Pd8Ni3Pt (P1)

Pd8Ni3Pt was derived from Pd2Ni (C2/m) by replacing 25% of the Ni by Pt in an ordered pattern.

Structure relaxed by PBEsol in a DFT program. Also run on that structure: the hybrid HSE06. Relaxed separately: the machine-learned potential SevenNet-l3i5.

Computing times, on virtual CPUs of a shared AMD EPYC server
Method | k-points | One run
PBEsol | 6×7×5 | 3.6 min on 2 CPUs
r2SCAN | 6×7×5 | 3.4 min on 4 CPUs
HSE06 | 6×7×5 | 6.3 min on 16 CPUs
SevenNet-l3i5 | n/a | under 1 s on 1 CPU
One run is the wall time to compute the 12-atom cell from scratch, at fixed geometry with those k-points, plus any analysis of its bands, orbitals and charges, which differs between methods.

HSE06 tends to make a metal's bands too wide and its moments too large, so a GGA is often nearer to measurement. Bulk Pd8Ni3Pt was computed with parallel spins. At its relaxed geometry under PBEsol, one antiparallel start ends about 30 meV per magnetic atom higher, and no other order was tried.

data_Pd8Ni3Pt
_symmetry_space_group_name_H-M 'P1'
_symmetry_Int_Tables_number 1
_cell_length_a 5.218
_cell_length_b 5.392
_cell_length_c 6.879
_cell_angle_alpha 66.96
_cell_angle_beta 69.35
_cell_angle_gamma 75.04
loop_
_atom_site_label
_atom_site_fract_x
_atom_site_fract_y
_atom_site_fract_z
Pt1 0.301 0.9396 0.9715
Ni1 0.2989 0.4405 0.9687
Ni2 0.7087 0.0623 0.0308
Ni3 0.7053 0.553 0.0314
Pd1 0.3817 0.2267 0.355
Pd2 0.3836 0.7226 0.3634
Pd3 0.6197 0.774 0.6375
Pd4 0.6207 0.2789 0.6369
Pd5 0.941 0.1252 0.284
Pd6 0.942 0.6203 0.2829
Pd7 0.0475 0.8761 0.7198
Pd8 0.0498 0.3808 0.7179

At 0 K, SevenNet-l3i5 finds no imaginary vibration in a supercell of 24 atoms. In PBEsol it is unstable against its elements.

Formation energy (eV/atom): PBEsol gives 0.044, SevenNet-l3i5 gives 0.039
Spin moment per atom (μB): PBEsol gives 0.45, HSE06 gives 0.53
Volume per atom (Å³): PBEsol gives 13.76, SevenNet-l3i5 gives 14.49
Bulk modulus (GPa): SevenNet-l3i5 gives 162

It has no band gap in PBEsol, and the states at the Fermi level are mainly Pd d and Ni d. It has none in HSE06 either.